Relaxed structures from a DFT study of Ba on Ge's site in GeSi (F-43m)

They can include metastable forms and reference structures, such as a clean host or a free molecule. Learned potentials proposed many of the starting structures, and made any amorphous part.

A periodic cell (BaGe63Si64, charge -1, atomic moments summing to 0.5 μB), relaxed in r2SCAN:
128
Lattice="-11.0936 0 11.0936 0 11.0936 11.0936 -11.0936 11.0936 0" pbc="T T T"
Ge -2.773 0.124 2.772
Ge -5.55 2.78 2.781
Ge -8.308 5.547 2.786
Ge -11.064 8.257 2.867
Si -4.156 4.174 4.157
Si -6.93 6.954 4.163
Si -9.683 9.751 4.151
Si -12.443 12.535 4.16
Ge -8.315 2.781 5.545
Ge -2.781 2.78 5.55
Ge -5.547 5.557 5.547
Ge -13.866 8.334 5.541
Ge -8.329 8.336 5.544
Ge -11.1 11.104 5.544
Ge -11.095 5.519 5.58
Si -6.937 4.174 6.937
Si -9.709 6.937 6.932
Si -4.163 6.954 6.93
Si -12.485 9.716 6.935
Si -6.931 9.71 6.931
Si -15.27 12.476 6.919
Si -9.703 12.487 6.925
Si -12.482 15.256 6.927
Ge -8.328 0.123 8.327
Ge -5.546 2.78 8.315
Ge -2.786 5.547 8.308
Ge -13.873 5.564 8.314
Ge -8.326 5.561 8.325
Ge -16.645 8.332 8.323
Ge -11.095 8.331 8.317
Ge -5.545 8.336 8.329
Ge -13.873 11.109 8.315
Ge -8.317 11.102 8.317
Ge -11.095 13.87 8.315
Ge -11.141 2.785 8.356
Si -9.707 4.165 9.707
Si -12.481 6.943 9.707
Si -6.932 6.937 9.71
Si -15.253 9.716 9.703
Si -9.704 9.714 9.703
Si -4.151 9.75 9.684
Si -18.03 12.535 9.745
Si -12.482 12.486 9.705
Si -6.926 12.487 9.703
Si -15.26 15.256 9.705
Si -9.698 15.251 9.698
Si -12.483 18.006 9.701
Ge -13.831 2.784 11.047
Ge -8.358 2.784 11.141
Ge -16.607 5.518 11.093
Ge -5.581 5.518 11.094
Ge -11.094 5.556 11.094
Ge -19.318 8.255 11.12
Ge -13.871 8.331 11.093
Ge -8.318 8.33 11.095
Ge -2.869 8.255 11.065
Ge -16.645 11.103 11.088
Ge -11.095 11.099 11.093
Ge -5.544 11.104 11.1
Ge -13.872 13.87 11.092
Ge -8.316 13.871 11.095
Ge -11.093 16.625 11.094
Ba -11.087 21.07 11.081
Si -20.903 12.446 12.379
Si -4.16 12.536 12.442
Si -12.48 4.164 12.48
Si -15.255 6.937 12.477
Si -9.707 6.942 12.481
Si -18.037 9.748 12.504
Si -12.484 9.713 12.484
Si -6.936 9.716 12.485
Si -15.262 12.487 12.484
Si -9.706 12.486 12.481
Si -18.048 15.249 12.483
Si -12.488 15.25 12.488
Si -6.926 15.256 12.482
Si -15.302 17.983 12.482
Si -9.701 18.007 12.483
Si -13.207 20.143 13.207
Ge -11.048 2.782 13.83
Ge -19.449 11.184 13.833
Ge -13.862 5.562 13.862
Ge -8.315 5.563 13.873
Ge -16.643 8.336 13.858
Ge -11.093 8.33 13.87
Ge -5.542 8.333 13.865
Ge -13.871 11.102 13.87
Ge -8.316 11.109 13.873
Ge -16.652 13.873 13.872
Ge -11.092 13.87 13.872
Ge -13.873 16.639 13.873
Si -20.799 15.249 15.232
Si -15.22 20.826 15.219
Si -12.477 6.936 15.256
Si -15.255 9.71 15.255
Si -9.703 9.716 15.252
Si -18.024 12.471 15.257
Si -12.484 12.486 15.261
Si -6.919 12.476 15.27
Si -15.257 15.25 15.257
Si -9.706 15.257 15.259
Si -18.025 18.049 15.255
Si -12.482 17.984 15.3
Ge -11.093 5.516 16.607
Ge -13.858 8.335 16.643
Ge -8.323 8.332 16.644
Ge -16.64 11.1 16.641
Ge -11.088 11.103 16.645
Ge -19.41 13.873 16.628
Ge -16.641 16.652 16.64
Ge -16.644 22.152 16.644
Ge -13.872 13.872 16.651
Si -12.503 9.748 18.037
Si -15.256 12.471 18.025
Si -9.745 12.536 18.029
Si -18.024 15.249 18.024
Si -12.484 15.251 18.047
Si -20.798 17.982 17.978
Si -15.255 18.049 18.024
Si -18.069 20.821 18.069
Ge -11.12 8.254 19.317
Ge -13.832 11.184 19.45
Ge -16.629 13.873 19.41
Ge -19.407 16.64 19.407
Si -20.054 20.122 20.054
Si -15.233 15.25 20.797
Si -17.978 17.983 20.798
Si -12.379 12.451 20.902

A periodic cell (BaGe26Si27, charge -2), relaxed in r2SCAN:
54
Lattice="-8.3202 0 8.3202 0 8.3202 8.3202 -8.3202 8.3202 0" pbc="T T T"
Ba -8.461 8.375 1.144
Ge -2.858 0.047 2.852
Ge -0.029 2.866 2.86
Si -4.152 4.173 4.075
Si -6.909 6.916 4.123
Si -9.727 9.745 4.189
Ge -2.802 2.814 5.535
Ge -5.517 5.534 5.514
Ge -8.31 8.308 5.516
Si -6.954 4.119 6.826
Si -12.529 9.683 6.838
Si -9.718 6.903 6.879
Si -4.1 6.97 6.851
Si -6.902 9.715 6.889
Si -9.658 12.541 6.851
Ge -5.588 2.725 8.216
Ge -2.709 5.581 8.218
Ge -11.105 8.321 8.238
Ge -8.317 11.101 8.248
Ge -8.301 5.512 8.253
Ge -5.516 8.296 8.267
Si -9.706 4.123 9.631
Si -12.484 6.897 9.604
Si -9.693 9.694 9.628
Si -4.112 9.717 9.621
Si -12.478 12.47 9.569
Si -6.884 12.502 9.589
Si -6.915 6.91 9.652
Si -14.476 10.486 10.455
Si -10.516 14.442 10.49
Ge -11.07 5.548 11.007
Ge -8.307 8.305 11.023
Ge -11.105 11.067 10.979
Ge -5.529 11.092 10.996
Ge -13.845 13.821 11.03
Ge -13.797 8.247 11.065
Ge -8.244 13.806 11.052
Si -9.709 6.944 12.427
Si -12.493 9.725 12.394
Si -6.922 9.721 12.399
Si -9.741 12.486 12.368
Si -15.253 12.553 12.492
Si -12.541 15.238 12.474
Ge -8.377 11.072 13.741
Ge -5.639 8.269 13.838
Ge -11.058 8.397 13.788
Ge -13.848 11.104 13.821
Ge -11.11 13.829 13.814
Ge -8.264 5.65 13.865
Si -9.508 9.567 15.188
Si -12.446 12.458 15.249
Si -15.415 15.461 15.338
Ge -10.996 10.998 16.487
Ge -13.904 13.911 16.47

A periodic cell (BaGe26Si27, charge -2), relaxed in r2SCAN:
54
Lattice="-8.3202 0 8.3202 0 8.3202 8.3202 -8.3202 8.3202 0" pbc="T T T"
Ge -2.639 0.074 2.677
Ge -5.512 2.822 2.759
Si -4.141 4.245 4.145
Si -6.974 6.971 4.113
Si -9.659 9.778 4.126
Ge -13.617 8.345 5.347
Ge -2.736 2.834 5.514
Ge -5.545 5.617 5.532
Ge -8.34 8.341 5.539
Ge -11.095 5.498 5.597
Ge -8.263 2.677 5.684
Si -6.893 4.209 6.938
Si -9.721 6.95 6.939
Si -4.124 6.991 6.936
Si -6.929 9.721 6.938
Si -12.463 9.779 6.895
Si -9.659 12.533 6.905
Ge -11.031 2.797 8.286
Ge -2.873 5.435 8.278
Ge -8.312 5.574 8.328
Ge -5.527 8.341 8.347
Ge -11.113 8.361 8.304
Ge -13.877 11.09 8.337
Ge -8.327 11.106 8.325
Ba -8.581 15.56 8.798
Si -15.463 9.759 9.481
Si -9.737 4.232 9.729
Si -12.544 7.015 9.695
Si -6.928 6.956 9.734
Si -9.713 9.717 9.725
Si -4.113 9.766 9.683
Si -6.932 12.514 9.7
Si -12.515 12.434 9.765
Si -10.652 14.333 10.589
Ge -8.291 2.826 11.049
Ge -14.002 8.455 10.988
Ge -11.1 5.671 11.09
Ge -8.29 8.366 11.126
Ge -13.896 13.852 11.125
Ge -11.127 11.027 11.158
Ge -8.359 13.669 11.281
Si -12.297 15.192 12.331
Si -9.707 7.02 12.529
Si -12.531 9.632 12.51
Si -6.863 9.749 12.499
Si -15.303 12.501 12.48
Si -9.707 12.299 12.658
Ge -8.254 5.625 13.854
Ge -13.879 11.112 13.856
Ge -11.004 8.461 13.98
Si -15.021 15.386 15.001
Si -12.492 12.47 15.298
Si -9.467 9.643 15.532
Ge -13.873 13.923 16.577

A periodic cell (BaGe26Si27), relaxed in r2SCAN:
54
Lattice="-8.3202 0 8.3202 0 8.3202 8.3202 -8.3202 8.3202 0" pbc="T T T"
Ba -8.22 8.577 1.206
Si -4.153 4.122 4.093
Si -6.924 6.934 4.117
Si -9.664 9.661 4.13
Ge -2.771 2.725 5.48
Ge -5.549 5.509 5.476
Ge -8.293 8.291 5.549
Ge -2.678 8.252 5.638
Ge -5.489 11.079 5.596
Ge -8.344 13.945 5.718
Si -6.976 4.152 6.833
Si -12.47 9.621 6.833
Si -9.691 6.905 6.927
Si -4.172 6.867 6.922
Si -6.901 9.68 6.935
Si -9.74 12.407 6.936
Ge -5.622 2.673 8.095
Ge -8.301 5.507 8.305
Ge -11.087 8.299 8.298
Ge -5.534 8.259 8.316
Ge -8.315 11.048 8.313
Ge -11.318 13.593 8.287
Si -4.119 9.674 9.649
Si -6.904 12.466 9.645
Si -9.684 4.107 9.679
Si -12.465 6.9 9.676
Si -6.928 6.893 9.712
Si -9.685 9.66 9.704
Si -12.716 12.2 9.892
Si -10.153 14.753 9.869
Si -14.41 10.511 10.376
Ge -5.53 11.05 11.023
Ge -11.066 5.511 11.061
Ge -8.317 8.266 11.099
Ge -11.038 11.014 11.147
Ge -8.307 13.784 11.08
Ge -11.148 16.575 11.112
Ge -13.684 8.314 11.18
Ge -13.916 13.85 11.172
Ge -16.571 11.273 11.252
Si -6.906 9.683 12.432
Si -9.701 6.876 12.496
Si -9.685 12.456 12.497
Si -12.496 15.211 12.527
Si -12.359 9.651 12.62
Si -15.257 12.581 12.7
Ge -8.335 11.007 13.818
Ge -5.612 8.237 13.85
Ge -11.083 13.819 13.887
Si -9.478 9.527 15.282
Si -12.424 12.445 15.33
Si -15.365 15.433 15.381
Ge -10.978 10.971 16.555
Ge -13.897 13.898 16.56

A periodic cell (BaGe26Si27), relaxed in r2SCAN:
54
Lattice="-8.3202 0 8.3202 0 8.3202 8.3202 -8.3202 8.3202 0" pbc="T T T"
Ba -8.081 7.943 0.975
Ge -2.806 0.086 2.721
Ge -0.263 2.774 2.692
Ge -8.295 5.42 2.922
Ge -5.455 8.368 2.939
Si -4.188 4.17 4.131
Si -6.92 6.933 4.231
Si -9.774 9.7 4.197
Ge -2.845 2.778 5.562
Ge -5.527 5.525 5.59
Ge -8.341 8.329 5.569
Si -9.636 12.439 6.838
Si -6.935 4.129 6.947
Si -9.743 6.93 6.927
Si -4.095 6.945 6.915
Si -12.543 9.676 6.931
Si -6.914 9.709 6.933
Ge -2.593 5.596 8.187
Ge -8.333 5.543 8.294
Ge -11.114 8.338 8.312
Ge -5.523 8.297 8.297
Ge -8.326 11.072 8.31
Ge -13.773 11.178 8.347
Si -9.835 4.22 9.615
Si -4.183 9.764 9.639
Si -6.936 6.931 9.671
Si -12.546 6.995 9.686
Si -9.708 9.696 9.71
Si -6.957 12.502 9.673
Si -12.304 12.569 9.654
Si -14.684 10.464 10.441
Si -10.453 14.518 10.439
Ge -5.502 5.54 10.977
Ge -11.161 5.595 11.062
Ge -8.312 8.299 11.074
Ge -11.066 11.079 11.116
Ge -5.575 11.107 11.058
Si -15.073 12.229 12.178
Si -12.43 15.215 12.38
Si -9.685 6.893 12.454
Si -6.931 9.701 12.46
Si -12.33 9.68 12.597
Si -9.667 12.36 12.602
Ge -16.579 13.702 13.683
Ge -5.516 8.282 13.782
Ge -11.101 13.845 13.848
Ge -10.941 8.314 13.941
Ge -13.817 11.067 13.881
Ge -8.312 10.971 13.96
Si -15.27 15.168 14.956
Si -12.517 12.535 15.258
Si -9.546 9.569 15.431
Ge -11.095 11.068 16.522
Ge -13.936 13.929 16.587

A periodic cell (BaGe26Si27), relaxed in r2SCAN:
54
Lattice="-8.3202 0 8.3202 0 8.3202 8.3202 -8.3202 8.3202 0" pbc="T T T"
Ba -8.754 8.274 1.161
Si -4.14 4.171 4.057
Si -6.96 6.945 4.081
Si -9.683 9.693 4.107
Ge -5.534 5.552 5.446
Ge -2.76 2.791 5.462
Ge -8.32 8.305 5.515
Ge -5.668 0.046 5.664
Si -4.17 6.995 6.809
Si -9.624 12.496 6.799
Si -6.892 4.185 6.877
Si -9.708 6.917 6.899
Si -12.441 9.749 6.891
Si -6.933 9.713 6.892
Ge -2.664 5.655 8.068
Ge -5.319 2.991 8.268
Ge -8.291 5.536 8.274
Ge -11.088 8.321 8.272
Ge -5.543 8.311 8.267
Ge -8.334 11.095 8.267
Si -9.688 4.122 9.621
Si -12.489 6.91 9.615
Si -4.123 9.696 9.626
Si -6.924 12.493 9.617
Si -6.923 6.937 9.67
Si -9.698 9.696 9.664
Si -14.823 10.082 9.817
Si -12.26 12.695 9.815
Si -10.555 14.406 10.347
Ge -11.067 5.539 10.992
Ge -5.525 11.094 11.003
Ge -8.255 2.841 11.09
Ge -5.553 5.592 11.116
Ge -13.809 8.309 11.052
Ge -8.302 8.322 11.052
Ge -11.059 11.049 11.095
Ge -8.327 13.736 11.109
Ge -2.995 8.279 11.246
Si -9.705 6.923 12.407
Si -6.893 9.721 12.419
Si -12.493 9.709 12.464
Si -9.685 12.401 12.537
Si -15.23 12.528 12.491
Si -12.635 15.263 12.668
Ge -8.248 5.641 13.83
Ge -11.037 8.356 13.796
Ge -8.265 11.048 13.848
Ge -13.853 11.105 13.852
Ge -11.11 13.822 13.871
Si -9.501 9.546 15.186
Si -12.464 12.454 15.286
Si -15.476 15.456 15.366
Ge -10.986 10.987 16.508
Ge -13.94 13.926 16.512

A periodic cell (BaGe63Si64, charge -1, atomic moments summing to 0.5 μB), relaxed in r2SCAN:
128
Lattice="-11.0936 0 11.0936 0 11.0936 11.0936 -11.0936 11.0936 0" pbc="T T T"
Ge -8.231 8.235 0.037
Ge -2.761 0.107 2.757
Ge -8.314 5.529 2.79
Ge -2.781 5.554 2.777
Ge -5.566 8.325 2.772
Ge -11.07 8.23 2.878
Si -4.166 4.164 4.162
Si -6.942 6.94 4.169
Si -9.698 9.741 4.15
Si -12.446 12.526 4.158
Ge -2.786 2.762 5.548
Ge -8.338 8.323 5.547
Ge -11.111 11.088 5.546
Ge -8.326 13.855 5.536
Ge -11.099 16.595 5.516
Ge -5.558 5.541 5.554
Ge -2.775 8.326 5.559
Ge -5.555 11.092 5.553
Si -6.945 4.159 6.942
Si -9.719 6.924 6.932
Si -4.171 6.939 6.936
Si -12.491 9.7 6.939
Si -6.94 9.702 6.937
Si -15.276 12.463 6.919
Si -9.715 12.475 6.93
Si -12.491 15.243 6.925
Ge -0.04 8.234 8.223
Ge -8.326 0.11 8.321
Ge -2.794 5.529 8.31
Ge -8.329 5.551 8.328
Ge -11.1 8.312 8.323
Ge -5.549 8.322 8.333
Ge -13.883 11.088 8.317
Ge -8.327 11.089 8.323
Ge -16.646 13.854 8.318
Ge -11.109 13.853 8.319
Ge -5.54 13.855 8.324
Ge -8.322 16.613 8.317
Si -9.709 4.155 9.706
Si -12.486 6.926 9.712
Si -6.933 6.925 9.717
Si -15.261 9.699 9.707
Si -9.712 9.701 9.711
Si -4.154 9.739 9.694
Si -12.492 12.469 9.708
Si -6.935 12.475 9.711
Si -15.27 15.241 9.709
Si -9.709 15.232 9.704
Si -12.492 17.991 9.704
Si -18.034 12.521 9.752
Ge -11.101 5.535 11.099
Ge -2.881 8.225 11.064
Ge -13.877 8.311 11.097
Ge -8.324 8.312 11.1
Ge -16.651 11.085 11.091
Ge -11.102 11.083 11.099
Ge -5.55 11.087 11.106
Ge -19.466 13.855 11.14
Ge -13.879 13.852 11.094
Ge -8.323 13.854 11.105
Ge -16.682 16.584 11.103
Ge -11.102 16.607 11.098
Ge -5.522 16.597 11.094
Ba -11.131 21.002 11.12
Si -20.955 12.431 12.344
Si -4.166 12.524 12.445
Si -12.495 4.159 12.49
Si -15.27 6.931 12.484
Si -9.715 6.927 12.483
Si -18.053 9.745 12.505
Si -12.491 9.699 12.488
Si -6.94 9.701 12.49
Si -15.269 12.473 12.487
Si -9.712 12.47 12.489
Si -18.063 15.229 12.489
Si -12.496 15.233 12.492
Si -6.931 15.244 12.486
Si -15.312 17.96 12.489
Si -9.711 17.991 12.489
Si -13.251 20.081 13.245
Ge -11.056 2.772 13.829
Ge -19.481 11.183 13.818
Ge -11.1 8.311 13.874
Ge -13.876 11.088 13.873
Ge -8.319 11.09 13.879
Ge -16.663 13.851 13.877
Ge -11.098 13.854 13.876
Ge -5.553 13.857 13.878
Ge -19.415 16.641 13.875
Ge -13.883 16.612 13.879
Ge -16.641 19.405 13.869
Si -20.803 15.237 15.231
Si -15.21 20.807 15.209
Si -12.488 6.931 15.265
Si -15.266 9.704 15.26
Si -9.71 9.699 15.258
Si -18.043 12.451 15.253
Si -12.493 12.477 15.266
Si -6.922 12.462 15.274
Si -15.268 15.23 15.265
Si -9.712 15.242 15.268
Si -18.032 18.037 15.258
Si -12.493 17.964 15.307
Ge -11.095 11.087 16.644
Ge -8.32 13.854 16.644
Ge -16.649 16.636 16.645
Ge -19.419 19.406 16.649
Ge -13.872 19.405 16.642
Ge -16.639 22.133 16.639
Ge -13.88 13.853 16.663
Ge -11.105 16.589 16.678
Si -12.509 9.746 18.046
Si -15.256 12.451 18.042
Si -9.757 12.521 18.029
Si -18.029 15.23 18.025
Si -20.803 17.964 17.982
Si -15.261 18.035 18.029
Si -12.491 15.231 18.058
Si -18.063 20.813 18.059
Ge -13.878 16.639 19.413
Ge -16.653 19.405 19.416
Ge -13.82 11.182 19.479
Ge -11.142 13.857 19.462
Si -20.098 20.142 20.093
Si -15.236 15.236 20.802
Si -17.989 17.966 20.798
Si -12.349 12.435 20.95
Ge -13.835 13.864 22.149

A periodic cell (BaGe26Si27, charge -1, atomic moments summing to 0.5 μB), relaxed in r2SCAN:
54
Lattice="-8.3202 0 8.3202 0 8.3202 8.3202 -8.3202 8.3202 0" pbc="T T T"
Ge -0.066 2.778 2.832
Ge -2.816 5.515 2.806
Ge -5.531 8.267 2.882
Si -4.247 4.165 4.185
Si -7.018 6.909 4.163
Si -9.78 9.691 4.157
Ge -2.816 2.786 5.543
Ge -5.625 5.552 5.578
Ge -0.199 5.596 5.629
Ge -8.379 8.319 5.557
Ge -2.822 8.385 5.623
Ge -5.598 11.075 5.59
Si -7.012 4.133 6.934
Si -9.748 6.908 6.941
Si -4.205 6.936 6.946
Si -12.495 9.708 6.936
Si -6.991 9.696 6.964
Si -9.819 12.503 7.012
Ge -5.496 2.865 8.304
Ba -15.478 8.331 8.3
Ge -11.119 8.308 8.338
Ge -5.599 8.305 8.347
Ge -2.792 11.015 8.341
Ge -8.381 11.094 8.331
Ge -8.37 5.52 8.352
Ge -2.794 5.628 8.4
Ge -5.527 13.758 8.359
Si -9.658 15.449 9.558
Si -9.761 4.13 9.731
Si -12.504 6.915 9.729
Si -6.981 6.921 9.735
Si -9.752 9.719 9.741
Si -4.224 9.709 9.742
Si -12.484 12.527 9.735
Si -7.03 12.501 9.739
Si -14.511 10.484 10.505
Ge -2.776 8.29 11.034
Ge -8.462 13.931 11.046
Ge -8.376 8.3 11.118
Ge -11.124 11.108 11.126
Ge -5.634 11.091 11.116
Ge -13.91 13.85 11.121
Si -12.449 15.248 12.422
Si -9.814 6.984 12.513
Si -12.515 9.729 12.511
Si -7.028 9.718 12.518
Si -9.695 12.472 12.5
Si -15.308 12.533 12.575
Ge -5.498 8.328 13.771
Ge -11.124 13.829 13.868
Ge -8.463 11.016 13.956
Si -14.662 14.508 14.529
Si -12.457 12.407 15.29
Si -9.692 9.549 15.458

A periodic cell (BaGe26Si27), relaxed in HSE06:
54
Lattice="-8.3202 0 8.3202 0 8.3202 8.3202 -8.3202 8.3202 0" pbc="T T T"
Ge -2.734 0.283 2.709
Ge -5.558 2.885 2.747
Ge -8.364 5.47 2.95
Si -4.16 4.265 4.143
Si -6.943 7.025 4.125
Si -9.65 9.851 4.179
Ge -5.332 0.075 5.318
Ge -2.765 2.886 5.542
Ge -5.55 5.63 5.532
Ge -8.342 8.359 5.536
Ge -8.271 2.692 5.629
Ge -11.056 5.501 5.571
Si -6.912 4.205 6.902
Si -9.707 6.958 6.921
Si -4.139 7.023 6.924
Si -12.439 9.749 6.895
Si -6.942 9.746 6.921
Si -9.69 12.56 6.966
Ge -5.65 2.678 8.261
Ge -11.017 2.814 8.271
Ge -2.972 5.457 8.347
Ge -13.811 5.559 8.302
Ge -8.313 5.567 8.299
Ge -11.091 8.345 8.298
Ge -5.554 8.359 8.318
Ge -8.334 11.111 8.318
Ba -8.523 15.387 8.473
Si -15.51 9.645 9.472
Si -4.202 9.85 9.628
Si -9.727 4.243 9.711
Si -12.519 7.031 9.706
Si -6.933 6.958 9.689
Si -9.72 9.733 9.707
Si -12.615 12.327 9.678
Si -6.986 12.56 9.679
Si -10.517 14.696 10.498
Ge -8.287 2.811 10.999
Ge -5.58 5.501 11.037
Ge -13.978 8.472 10.989
Ge -11.1 5.652 11.086
Ge -8.309 8.344 11.075
Ge -11.123 11.075 11.112
Si -12.27 15.115 12.255
Si -6.909 9.75 12.425
Si -15.257 12.462 12.449
Si -9.718 7.032 12.502
Si -12.492 9.662 12.479
Si -9.691 12.339 12.597
Ge -8.308 5.556 13.787
Ge -13.861 11.092 13.844
Ge -11.002 8.473 13.962
Si -14.822 15.13 14.808
Si -12.476 12.465 15.245
Si -9.49 9.662 15.485

A periodic cell (BaGe26Si27, charge -1, net moment 1 μB), relaxed in HSE06:
54
Lattice="-8.3202 0 8.3202 0 8.3202 8.3202 -8.3202 8.3202 0" pbc="T T T"
Ge -2.752 0.154 2.756
Ge -5.535 2.832 2.785
Ge -8.284 5.507 2.885
Si -6.917 7.044 4.13
Si -4.161 4.257 4.16
Si -9.673 9.807 4.155
Ge -2.786 2.835 5.536
Ge -11.105 5.59 5.535
Ge -5.545 5.641 5.547
Ge -8.335 8.369 5.542
Ge -5.574 0.159 5.577
Ge -8.354 2.796 5.622
Si -6.922 4.232 6.923
Si -9.715 6.976 6.926
Si -4.125 7.04 6.922
Si -6.92 9.747 6.924
Si -9.704 12.513 6.936
Si -12.486 9.809 6.97
Ge -11.018 2.793 8.287
Ge -2.884 5.493 8.291
Ge -8.319 5.599 8.322
Ge -11.099 8.368 8.306
Ge -5.54 8.365 8.337
Ge -8.319 11.112 8.322
Ba -8.323 15.4 8.305
Ge -5.627 2.788 8.355
Ge -13.759 5.504 8.352
Si -15.483 9.671 9.476
Si -9.717 4.231 9.719
Si -12.513 7.041 9.721
Si -6.921 6.972 9.72
Si -9.717 9.746 9.721
Si -4.155 9.804 9.674
Si -12.544 12.464 9.716
Si -6.935 12.518 9.705
Si -10.421 14.646 10.424
Ge -8.287 2.785 11.014
Ge -13.956 8.501 11.002
Ge -11.094 5.641 11.095
Ge -5.529 5.586 11.112
Ge -8.303 8.365 11.101
Ge -11.107 11.12 11.11
Si -15.244 12.463 12.415
Si -9.719 7.04 12.514
Si -12.476 9.704 12.483
Si -6.968 9.807 12.486
Si -9.714 12.475 12.538
Si -12.485 15.341 12.489
Ge -8.349 5.493 13.752
Ge -13.85 11.118 13.852
Ge -10.999 8.498 13.962
Si -14.528 14.634 14.521
Si -12.421 12.47 15.247
Si -9.48 9.684 15.482

A periodic cell (BaGe26Si27, charge -2), relaxed in HSE06:
54
Lattice="-8.3202 0 8.3202 0 8.3202 8.3202 -8.3202 8.3202 0" pbc="T T T"
Ge -5.467 5.513 0.049
Ge -2.725 0.123 2.739
Ge -5.526 2.807 2.794
Ge -8.271 5.515 2.856
Si -6.918 7.042 4.123
Si -9.675 9.806 4.129
Si -4.161 4.253 4.159
Ge -2.798 2.808 5.524
Ge -0.05 5.495 5.461
Ge -11.118 5.617 5.525
Ge -5.55 5.641 5.547
Ge -8.338 8.375 5.534
Ge -5.591 0.126 5.6
Ge -8.372 2.813 5.601
Si -6.926 4.228 6.926
Si -9.717 6.981 6.923
Si -4.122 7.034 6.92
Si -6.914 9.743 6.921
Si -9.721 12.483 6.917
Si -12.512 9.805 6.967
Ge -11.037 2.809 8.268
Ge -2.854 5.497 8.267
Ge -8.317 5.606 8.324
Ge -11.107 8.374 8.303
Ge -5.528 8.367 8.342
Ge -8.318 11.109 8.322
Ba -8.329 15.416 8.308
Ge -5.61 2.803 8.374
Si -15.478 9.684 9.481
Si -9.714 4.227 9.715
Si -12.518 7.04 9.721
Si -6.913 6.973 9.727
Si -9.719 9.742 9.726
Si -4.127 9.798 9.68
Si -12.526 12.505 9.72
Si -6.92 12.497 9.721
Si -10.501 14.516 10.495
Ge -8.269 2.801 11.031
Ge -13.953 8.505 11.007
Ge -11.093 5.641 11.091
Ge -8.298 8.367 11.112
Ge -11.107 11.129 11.11
Ge -13.827 13.932 11.131
Si -15.239 12.504 12.429
Si -9.72 7.034 12.518
Si -12.477 9.711 12.482
Si -6.962 9.8 12.513
Si -9.722 12.516 12.522
Si -12.479 15.403 12.492
Ge -13.851 11.128 13.851
Ge -11.005 8.5 13.955
Si -14.464 14.514 14.454
Si -12.438 12.511 15.241
Si -9.489 9.701 15.47

A periodic cell (BaGe26Si27), relaxed in DD-RSH-CAM:
54
Lattice="-8.3202 0 8.3202 0 8.3202 8.3202 -8.3202 8.3202 0" pbc="T T T"
Ge -2.728 0.285 2.703
Ge -5.559 2.888 2.745
Ge -8.362 5.468 2.953
Si -4.161 4.266 4.143
Si -6.941 7.029 4.12
Si -9.647 9.855 4.179
Ge -5.325 0.08 5.311
Ge -2.764 2.889 5.543
Ge -5.549 5.635 5.532
Ge -8.342 8.358 5.535
Ge -8.271 2.685 5.637
Ge -11.058 5.501 5.572
Si -6.91 4.207 6.901
Si -9.707 6.959 6.922
Si -4.134 7.027 6.921
Si -6.942 9.746 6.921
Si -12.438 9.752 6.896
Si -9.689 12.565 6.968
Ge -5.658 2.671 8.261
Ge -11.011 2.81 8.267
Ge -2.975 5.454 8.346
Ge -13.812 5.562 8.303
Ge -8.313 5.565 8.3
Ge -11.091 8.345 8.3
Ge -5.553 8.358 8.317
Ge -8.334 11.112 8.318
Ba -8.526 15.372 8.475
Si -15.527 9.632 9.458
Si -4.202 9.853 9.626
Si -9.728 4.243 9.712
Si -12.523 7.035 9.708
Si -6.933 6.959 9.689
Si -9.721 9.734 9.708
Si -12.62 12.322 9.678
Si -6.988 12.564 9.678
Si -10.52 14.688 10.501
Ge -8.283 2.808 10.992
Ge -5.58 5.501 11.039
Ge -13.986 8.481 10.98
Ge -11.101 5.655 11.086
Ge -8.31 8.344 11.076
Ge -11.124 11.075 11.115
Si -12.269 15.121 12.255
Si -6.909 9.752 12.424
Si -9.721 7.036 12.506
Si -12.492 9.656 12.478
Si -15.258 12.461 12.45
Si -9.69 12.335 12.601
Ge -8.309 5.559 13.788
Ge -13.859 11.089 13.841
Ge -10.994 8.482 13.97
Si -14.82 15.136 14.806
Si -12.478 12.464 15.246
Si -9.476 9.65 15.502

A periodic cell (BaGe26Si27, charge -1, net moment 1 μB), relaxed in DD-RSH-CAM:
54
Lattice="-8.3202 0 8.3202 0 8.3202 8.3202 -8.3202 8.3202 0" pbc="T T T"
Ge -2.747 0.159 2.752
Ge -5.536 2.832 2.784
Ge -8.281 5.508 2.887
Si -6.914 7.05 4.126
Si -4.161 4.258 4.16
Si -9.67 9.811 4.155
Ge -2.786 2.835 5.536
Ge -11.108 5.591 5.533
Ge -5.545 5.645 5.547
Ge -8.335 8.368 5.543
Ge -5.579 0.164 5.583
Ge -8.359 2.791 5.629
Si -6.921 4.232 6.922
Si -9.715 6.975 6.925
Si -4.122 7.045 6.92
Si -6.919 9.747 6.923
Si -9.703 12.515 6.937
Si -12.485 9.813 6.974
Ge -11.01 2.788 8.283
Ge -2.885 5.494 8.288
Ge -8.319 5.596 8.322
Ge -11.099 8.367 8.306
Ge -5.54 8.364 8.337
Ge -8.319 11.111 8.322
Ba -8.324 15.383 8.305
Ge -5.635 2.782 8.36
Ge -13.757 5.506 8.354
Si -15.499 9.657 9.459
Si -9.718 4.231 9.72
Si -12.517 7.047 9.724
Si -6.92 6.97 9.72
Si -9.718 9.746 9.721
Si -4.155 9.808 9.67
Si -12.546 12.462 9.716
Si -6.936 12.52 9.704
Si -10.424 14.642 10.427
Ge -8.283 2.779 11.006
Ge -13.964 8.512 10.994
Ge -11.094 5.644 11.095
Ge -8.303 8.364 11.101
Ge -11.109 11.118 11.112
Ge -13.845 13.908 11.115
Si -15.244 12.462 12.412
Si -9.722 7.045 12.517
Si -12.476 9.698 12.483
Si -6.971 9.81 12.486
Si -9.714 12.474 12.539
Si -12.485 15.351 12.49
Ge -8.352 5.494 13.749
Ge -13.848 11.116 13.85
Ge -10.991 8.509 13.97
Si -14.526 14.63 14.518
Si -12.419 12.469 15.247
Si -9.463 9.671 15.498
